Relaxed structures: MgV2Pd9

One point defect at a time was put into MgV2Pd9: Mg vacancy; Pd-on-V antisite. The perfect cell has 48 atoms. Its lattice was held, and the atoms relaxed.

MgV2Pd9 (P4/mmm), spin-polarized, relaxed in r2SCAN:
{"group": "P4/mmm", "cell": {"a": 3.873, "c": 11.78}, "sites": [["Mg", "1a", 0, 0, 0], ["Pd", "1c", 0.5, 0.5, 0], ["Pd", "2e", 0, 0.5, 0.5], ["Pd", "2h", 0.5, 0.5, 0.3371], ["Pd", "4i", 0, 0.5, 0.1742], ["V", "2g", 0, 0, 0.3293]]}

MgV2Pd9 (P4/mmm), spin-polarized, relaxed in PBEsol:
{"group": "P4/mmm", "cell": {"a": 3.849, "c": 11.606}, "sites": [["Mg", "1a", 0, 0, 0], ["Pd", "1c", 0.5, 0.5, 0], ["Pd", "2e", 0, 0.5, 0.5], ["Pd", "2h", 0.5, 0.5, 0.3382], ["Pd", "4i", 0, 0.5, 0.1766], ["V", "2g", 0, 0, 0.3285]]}

A neutral Mg vacancy in MgV2Pd9 (P4/mmm), 48-atom cell, spin-polarized, relaxed in r2SCAN:
{"group": "I4/mmm", "cell": {"a": 7.747, "c": 23.56}, "sites": [["Mg", "2b", 0, 0, 0.5], ["Mg", "4c", 0, 0.5, 0], ["Pd", "8h", 0.2468, 0.2468, 0], ["Pd", "16m", 0.2497, 0.2497, 0.3318], ["Pd", "16n", 0, 0.2483, 0.0865], ["Pd", "16n", 0, 0.25, 0.2499], ["Pd", "16n", 0, 0.2503, 0.4137], ["V", "4e", 0, 0, 0.1649], ["V", "4e", 0, 0, 0.3348], ["V", "8g", 0, 0.5, 0.163]]}

A neutral Mg vacancy in MgV2Pd9 (P4/mmm), 48-atom cell, spin-polarized, relaxed in PBEsol:
{"group": "I4/mmm", "cell": {"a": 7.697, "c": 23.211}, "sites": [["Mg", "2b", 0, 0, 0.5], ["Mg", "4c", 0, 0.5, 0], ["Pd", "8h", 0.2455, 0.2455, 0], ["Pd", "16m", 0.2496, 0.2496, 0.331], ["Pd", "16n", 0, 0.2482, 0.0877], ["Pd", "16n", 0, 0.2501, 0.25], ["Pd", "16n", 0, 0.2501, 0.4122], ["V", "4e", 0, 0, 0.1634], ["V", "4e", 0, 0, 0.3358], ["V", "8g", 0, 0.5, 0.1623]]}

A neutral Pd-on-V antisite in MgV2Pd9 (P4/mmm), 48-atom cell, spin-polarized, relaxed in r2SCAN (doubtful):
{"group": "I4mm", "cell": {"a": 7.747, "c": 23.56}, "sites": [["Mg", "2a", 0, 0, 0], ["Mg", "2a", 0, 0, 0.499], ["Mg", "4b", 0, 0.5, 0.0004], ["Pd", "2a", 0, 0, 0.1687], ["Pd", "8c", 0.2454, 0.2454, 0.6686], ["Pd", "8c", 0.2495, 0.2495, 0.832], ["Pd", "8c", 0.2495, 0.2495, 0.9995], ["Pd", "8d", 0, 0.2477, 0.751], ["Pd", "8d", 0, 0.2492, 0.5864], ["Pd", "8d", 0, 0.2496, 0.9127], ["Pd", "8d", 0, 0.2505, 0.4133], ["Pd", "8d", 0, 0.2525, 0.0862], ["Pd", "8d", 0, 0.2558, 0.251], ["V", "2a", 0, 0, 0.334], ["V", "2a", 0, 0, 0.6645], ["V", "2a", 0, 0, 0.8353], ["V", "4b", 0, 0.5, 0.1634], ["V", "4b", 0, 0.5, 0.3339]]}

A neutral Pd-on-V antisite in MgV2Pd9 (P4/mmm), 48-atom cell, spin-polarized, relaxed in PBEsol:
{"group": "I4mm", "cell": {"a": 7.697, "c": 23.211}, "sites": [["Mg", "2a", 0, 0, 0.0002], ["Mg", "2a", 0, 0, 0.4994], ["Mg", "4b", 0, 0.5, 0.0004], ["Pd", "2a", 0, 0, 0.1689], ["Pd", "8c", 0.2453, 0.2453, 0.6692], ["Pd", "8c", 0.2497, 0.2497, 0.9994], ["Pd", "8c", 0.25, 0.25, 0.8314], ["Pd", "8d", 0, 0.2484, 0.751], ["Pd", "8d", 0, 0.2493, 0.5875], ["Pd", "8d", 0, 0.2495, 0.4118], ["Pd", "8d", 0, 0.2503, 0.9117], ["Pd", "8d", 0, 0.2545, 0.0869], ["Pd", "8d", 0, 0.2558, 0.2516], ["V", "2a", 0, 0, 0.3357], ["V", "2a", 0, 0, 0.6634], ["V", "2a", 0, 0, 0.8362], ["V", "4b", 0, 0.5, 0.163], ["V", "4b", 0, 0.5, 0.3332]]}
